Relaxed structures: Co

Films of Co with (0001) faces were cut to different thicknesses. Each has the bulk's composition, and bare surfaces. The in-plane lattice was held at the bulk's, and all atoms relaxed.

The (0001) surface of Co (P63/mmc), 6.1 Å film, spin-polarized, relaxed in PBE (GPAW):
3
Lattice="2.4957 0 0 -1.2478 2.1613 0 0 0 17.0398" pbc="T T F"
Co 0 0 6.534
Co 1.248 0.72 8.52
Co 0 0 10.506

The (0001) surface of Co (P63/mmc), 18.2 Å film, spin-polarized, relaxed in PBE (GPAW):
9
Lattice="2.4957 0 0 -1.2478 2.1613 0 0 0 29.1593" pbc="T T F"
Co 0 0 6.517
Co 1.248 0.72 8.475
Co 0 0 10.536
Co 0 1.441 12.549
Co 0 0 14.58
Co 1.248 0.72 16.61
Co 0 0 18.623
Co 0 1.441 20.685
Co 0 0 22.642
